Magnetic moments of SrBVO5 (P3121)

The starting structure is that of CaBPO5 (P3121), with P replaced by V, and Ca replaced by Sr.

Method
VASP relaxed the atoms and the lattice in PBE+U, with PBE PAW potentials (B, O, V_pv, Sr_sv), a 520 eV cutoff, Gaussian smearing of 0.05 eV, U = 3.25 eV on V d and 4×4×3 k-points along the computed cell's own vectors. r2SCAN was run once at that geometry, with no U, from the same starting spins. The spins are collinear and spin–orbit coupling is left out, so no moment has an orbital part. An atom's moment is the part within a sphere round it, so the atoms' moments needn't add up to the cell's.

Computing times, on virtual CPUs of a shared Intel Xeon server
Method | k-points | Work | Runs | Total CPU time
PBE+U (VASP) | 4×4×3 | 1 cell of 24 atoms, relaxed | 3 | 49 min
r2SCAN (VASP) | 4×4×3 | 1 cell of 24 atoms, fixed geometry | 1 | 32 min
A total includes any relaxation, mostly from another method's geometry, and further runs for band edges, spin states, other properties or references, whose cells and meshes can differ.

A machine-learned potential finds that the relaxed structure, once disturbed, distorts and gains about 8 meV per atom or more. The PBE+U formation energy is against the pure elements, each relaxed by the same method but with no U on V. It includes the fitted corrections of Wang et al. (2021) that the Materials Project uses: −0.687 eV for each O and −1.700 eV for each V. In a test on known compounds, such values lay typically 0.05 eV per atom from measured enthalpies, and over 0.18 in one case of ten. It doesn't show whether the crystal is stable against other compounds.

Results
Property | Method and value
Net spin moment of the 24-atom cell | PBE+U gives 0.00 μB, r2SCAN gives 0.02 μB
Formation energy | PBE+U gives −2.880 eV/atom
Volume | PBE+U gives 13.34 Å³ per atom

In PBE+U the state given has no atom with a moment of 0.1 μB or more, and a gap at the computed k-points. Its spins started with sizes of 3 μB on V. The crystal was first relaxed from a start with parallel spins, and one other pattern of signs was then tried at that geometry. That ended with much the same moments as the first. An order that wasn't tried may lie lower. The relaxation kept the symmetry of the atoms and their starting spins. Any distortions of under 0.02 Å were then averaged out.

Structure
The crystal is trigonal (P3121). Its 24-atom cell in POSCAR format:
SrBVO5
1.0
7.2536 0 0
-3.6268 6.2818 0
0 0 7.0283
B O V Sr
3 15 3 3
Direct
0.8996 0.8996 0.5
0 0.1004 0.1667
0.1004 0 0.8333
0 0.0279 0.6667
0.9721 0.9721 0
0.0279 0 0.3333
0.4637 0.6105 0.8428
0.3895 0.8532 0.1762
0.1468 0.5363 0.5095
0.3299 0.1843 0.8524
0.8157 0.1455 0.1857
0.8545 0.6701 0.5191
0.1455 0.8157 0.8143
0.6701 0.8545 0.4809
0.1843 0.3299 0.1476
0.6105 0.4637 0.1572
0.5363 0.1468 0.4905
0.8532 0.3895 0.8238
0 0.5879 0.6667
0.5879 0 0.3333
0.4121 0.4121 0
0 0.6081 0.1667
0.6081 0 0.8333
0.3919 0.3919 0.5

Spin moments in μB, in the same order of atoms:
PBE+U: 0.00 0.00 0.00 0.00 0.00 0.00 0.00 0.00 0.00 0.00 0.00 0.00 0.00 0.00 0.00 0.00 0.00 0.00 0.00 0.00 0.00 0.00 0.00 0.00
r2SCAN: 0.00 0.00 0.00 0.00 0.00 0.00 0.00 0.00 0.00 0.00 0.00 0.00 0.00 0.00 0.00 0.00 0.00 0.00 0.00 0.00 0.00 0.00 0.00 0.00